Computed properties of Ge2Sn2S3Se (Pm)

Ge2Sn2S3Se was modelled from Pb2Sn2S3Se (Pm; itself made from PbS by substitution) by replacing Pb by Ge.

Method
The geometry is from PBEsol (GPAW, 550 eV cutoff) under symmetry constraints. Single-point runs followed with the hybrid HSE06@PBE (GPAW) and LDA (VASP).

Computing times, on virtual CPUs of a shared server
Method | k-points | One run
PBEsol (GPAW) | 5×9×5 | 4.8 min on 2 CPUs
LDA (VASP) | 5×9×5 | not given
HSE06@PBE (GPAW) | 3×5×3 | 3.3 min on 2 CPUs
One run is the wall time to compute the 8-atom cell from scratch, at fixed geometry with those k-points, plus any analysis of its bands, orbitals and charges, which differs between methods.

The HSE06@PBE k-mesh misses a band edge, which was reached by a step of 0.33 eV along the PBEsol bands. The formation energy's elemental references include the S8 molecule.

Structure
{"space_group": "Pm (No. 6)", "abc_angstrom": [6.876, 3.934, 6.891], "angles": [90, 108.92, 90], "sites": [["S", "1a", 0.2587, 0, 0.7401], ["S", "1b", 0.2656, 0.5, 0.246], ["S", "1a", 0.7226, 0, 0.2294], ["Se", "1b", 0.7275, 0.5, 0.7351], ["Sn", "1a", 0.0099, 0, 0.0131], ["Sn", "1b", 0.0132, 0.5, 0.5086], ["Ge", "1b", 0.5083, 0.5, 0.0231], ["Ge", "1a", 0.494, 0, 0.5047]]}

Properties
Property | Method and value
Band gap (eV) | HSE06@PBE gives 0.06, LDA gives 0.08
Formation energy (eV/atom) | PBEsol gives −0.357
Volume per atom (Å³) | PBEsol gives 22.04

The machine-learned potential MACE-MPA-0 has no result, as it relaxes the crystal to another structure.